Relaxed structures: CaPd2As2

One point defect at a time was put into CaPd2As2: As-on-Ca antisite; Pd vacancy; As-on-Pd antisite. The perfect cell has 25 atoms. Its lattice was held, and the atoms relaxed.

CaPd2As2 (I4/mmm), relaxed in optB88-vdW (CP2K):
{"group": "I4/mmm", "cell": {"a": 4.369, "c": 10.351}, "sites": [["As", "4e", 0, 0, 0.3797], ["Ca", "2a", 0, 0, 0], ["Pd", "4d", 0, 0.5, 0.25]]}

A neutral As-on-Ca antisite in CaPd2As2 (I4/mmm), 25-atom cell, relaxed in r2SCAN (VASP):
{"group": "I4", "cell": {"a": 9.619, "c": 10.251}, "sites": [["As", "2a", 0, 0, 0.37], ["As", "2a", 0, 0, 0.6066], ["As", "2a", 0, 0, 0.9153], ["As", "8c", 0.1021, 0.6875, 0.8859], ["As", "8c", 0.106, 0.7006, 0.1246], ["Ca", "8c", 0.1043, 0.7022, 0.5041], ["Pd", "4b", 0, 0.5, 0.2442], ["Pd", "8c", 0.0968, 0.1923, 0.7682], ["Pd", "8c", 0.0974, 0.205, 0.251]]}

A neutral As-on-Ca antisite in CaPd2As2 (I4/mmm), 25-atom cell, relaxed in PBEsol (VASP):
{"group": "I4", "cell": {"a": 9.572, "c": 10.143}, "sites": [["As", "2a", 0, 0, 0.3697], ["As", "2a", 0, 0, 0.6099], ["As", "2a", 0, 0, 0.9156], ["As", "8c", 0.0983, 0.6904, 0.8851], ["As", "8c", 0.104, 0.703, 0.1268], ["Ca", "8c", 0.1042, 0.7018, 0.5039], ["Pd", "4b", 0, 0.5, 0.2446], ["Pd", "8c", 0.0993, 0.2061, 0.2545], ["Pd", "8c", 0.0997, 0.1931, 0.7624]]}

A neutral As-on-Ca antisite in CaPd2As2 (I4/mmm), 25-atom cell, relaxed in optB88-vdW (CP2K):
{"group": "I4", "cell": {"a": 9.77, "c": 10.351}, "sites": [["As", "2a", 0, 0, 0.368], ["As", "2a", 0, 0, 0.6066], ["As", "2a", 0, 0, 0.9184], ["As", "8c", 0.0916, 0.6856, 0.8862], ["As", "8c", 0.1095, 0.7067, 0.1264], ["Ca", "8c", 0.1057, 0.7034, 0.5036], ["Pd", "4b", 0, 0.5, 0.2308], ["Pd", "8c", 0.0957, 0.2121, 0.2576], ["Pd", "8c", 0.1042, 0.1896, 0.7663]]}

A neutral Pd vacancy in CaPd2As2 (I4/mmm), 25-atom cell, relaxed in r2SCAN (VASP):
{"group": "I-4", "cell": {"a": 9.619, "c": 10.251}, "sites": [["As", "4e", 0, 0, 0.3791], ["As", "8g", 0.0924, 0.6895, 0.1202], ["As", "8g", 0.0992, 0.7022, 0.8797], ["Ca", "2a", 0, 0, 0], ["Ca", "8g", 0.1002, 0.6985, 0.4983], ["Pd", "2d", 0, 0.5, 0.75], ["Pd", "8g", 0.1012, 0.2011, 0.2532], ["Pd", "8g", 0.1068, 0.197, 0.7545]]}

A neutral Pd vacancy in CaPd2As2 (I4/mmm), 25-atom cell, relaxed in PBEsol (VASP):
{"group": "I-4", "cell": {"a": 9.572, "c": 10.143}, "sites": [["As", "4e", 0, 0, 0.3776], ["As", "8g", 0.0908, 0.6865, 0.1236], ["As", "8g", 0.0984, 0.7016, 0.8794], ["Ca", "2a", 0, 0, 0], ["Ca", "8g", 0.1007, 0.6993, 0.4992], ["Pd", "2d", 0, 0.5, 0.75], ["Pd", "8g", 0.1019, 0.2001, 0.2527], ["Pd", "8g", 0.1075, 0.197, 0.7542]]}

A neutral Pd vacancy in CaPd2As2 (I4/mmm), 25-atom cell, relaxed in optB88-vdW (CP2K):
{"group": "I-4", "cell": {"a": 9.77, "c": 10.351}, "sites": [["As", "4e", 0, 0, 0.3782], ["As", "8g", 0.0884, 0.6829, 0.1209], ["As", "8g", 0.099, 0.7024, 0.879], ["Ca", "2a", 0, 0, 0], ["Ca", "8g", 0.1016, 0.7007, 0.5007], ["Pd", "2d", 0, 0.5, 0.75], ["Pd", "8g", 0.1013, 0.2017, 0.254], ["Pd", "8g", 0.1103, 0.1951, 0.7577]]}

A neutral As-on-Pd antisite in CaPd2As2 (I4/mmm), 25-atom cell, relaxed in r2SCAN (VASP):
{"group": "I-4", "cell": {"a": 9.619, "c": 10.251}, "sites": [["As", "2c", 0, 0.5, 0.25], ["As", "4e", 0, 0, 0.3835], ["As", "8g", 0.1137, 0.702, 0.8736], ["As", "8g", 0.1172, 0.7221, 0.1096], ["Ca", "2a", 0, 0, 0], ["Ca", "8g", 0.0968, 0.693, 0.5002], ["Pd", "2d", 0, 0.5, 0.75], ["Pd", "8g", 0.0784, 0.1983, 0.7486], ["Pd", "8g", 0.0823, 0.2178, 0.2549]]}

A neutral As-on-Pd antisite in CaPd2As2 (I4/mmm), 25-atom cell, relaxed in PBEsol (VASP):
{"group": "I-4", "cell": {"a": 9.572, "c": 10.143}, "sites": [["As", "2c", 0, 0.5, 0.25], ["As", "4e", 0, 0, 0.3816], ["As", "8g", 0.1116, 0.7031, 0.8705], ["As", "8g", 0.1136, 0.719, 0.1095], ["Ca", "2a", 0, 0, 0], ["Ca", "8g", 0.0976, 0.6948, 0.5018], ["Pd", "2d", 0, 0.5, 0.75], ["Pd", "8g", 0.0842, 0.1975, 0.7491], ["Pd", "8g", 0.0853, 0.2157, 0.2551]]}

A neutral As-on-Pd antisite in CaPd2As2 (I4/mmm), 25-atom cell, relaxed in optB88-vdW (CP2K):
{"group": "I-4", "cell": {"a": 9.77, "c": 10.351}, "sites": [["As", "2c", 0, 0.5, 0.25], ["As", "4e", 0, 0, 0.3834], ["As", "8g", 0.1208, 0.7011, 0.8732], ["As", "8g", 0.1227, 0.7253, 0.1106], ["Ca", "2a", 0, 0, 0], ["Ca", "8g", 0.0962, 0.6904, 0.4998], ["Pd", "2d", 0, 0.5, 0.75], ["Pd", "8g", 0.0705, 0.1979, 0.7504], ["Pd", "8g", 0.0777, 0.2178, 0.2554]]}
